Relaxed structures: Ga2SbBi

In Ga2SbBi, one Bi atom in 8 was replaced by Sn or Te. All runs used one cell of 32 atoms, in which the atoms and the lattice relaxed.

Sn substituting for Bi in Ga2SbBi (I-42d), 1 in 8, relaxed in PBE (VASP):
{"group": "I-4", "cell": {"a": 8.923, "c": 25.3}, "sites": [["Bi", "2b", 0, 0, 0.5], ["Bi", "2c", 0, 0.5, 0.25], ["Bi", "2d", 0, 0.5, 0.75], ["Bi", "8g", 0.2477, 0.7489, 0.8759], ["Ga", "8g", 0.0045, 0.7543, 0.1867], ["Ga", "8g", 0.0047, 0.7563, 0.6876], ["Ga", "8g", 0.0054, 0.2568, 0.4376], ["Ga", "8g", 0.0067, 0.2461, 0.94], ["Sb", "4e", 0, 0, 0.2493], ["Sb", "4f", 0, 0.5, 0.5011], ["Sb", "8g", 0.2486, 0.251, 0.8753], ["Sn", "2a", 0, 0, 0]]}

Te substituting for Bi in Ga2SbBi (I-42d), 1 in 8, relaxed in PBE (VASP):
{"group": "I-4", "cell": {"a": 9.006, "c": 25.183}, "sites": [["Bi", "2b", 0, 0, 0.5], ["Bi", "2c", 0, 0.5, 0.25], ["Bi", "2d", 0, 0.5, 0.75], ["Bi", "8g", 0.2477, 0.2516, 0.1255], ["Ga", "8g", 0.0032, 0.259, 0.9363], ["Ga", "8g", 0.0055, 0.2542, 0.4374], ["Ga", "8g", 0.0059, 0.7571, 0.1888], ["Ga", "8g", 0.0065, 0.7525, 0.6865], ["Sb", "4e", 0, 0, 0.252], ["Sb", "4f", 0, 0.5, 0.0014], ["Sb", "8g", 0.2469, 0.7502, 0.1247], ["Te", "2a", 0, 0, 0]]}
